Relaxed structures: HfTi7S8

In HfTi7S8, every Hf atom was replaced by Zr or Nb. Each began in the structure of HfTi7S8, and the atoms and the lattice relaxed within its symmetry.

ZrTi7S8 (P-6m2), relaxed in PBEsol (GPAW):
{"group": "P-6m2", "cell": {"a": 6.502, "c": 6.441}, "sites": [["S", "2i", "2/3", "1/3", 0.2498], ["S", "6n", 0.17, 0.34, 0.2554], ["Ti", "1b", 0, 0, 0.5], ["Ti", "3j", 0.0001, 0.5001, 0], ["Ti", "3k", 0.5009, 0.0018, 0.5], ["Zr", "1a", 0, 0, 0]]}

Ti7NbS8 (P-6m2), relaxed in PBEsol (GPAW):
{"group": "P-6m2", "cell": {"a": 6.46, "c": 6.388}, "sites": [["Nb", "1a", 0, 0, 0], ["S", "2i", "2/3", "1/3", 0.2496], ["S", "6n", 0.1683, 0.3366, 0.252], ["Ti", "1b", 0, 0, 0.5], ["Ti", "3j", 0.0008, 0.5004, 0], ["Ti", "3k", 0.5014, 0.0027, 0.5]]}
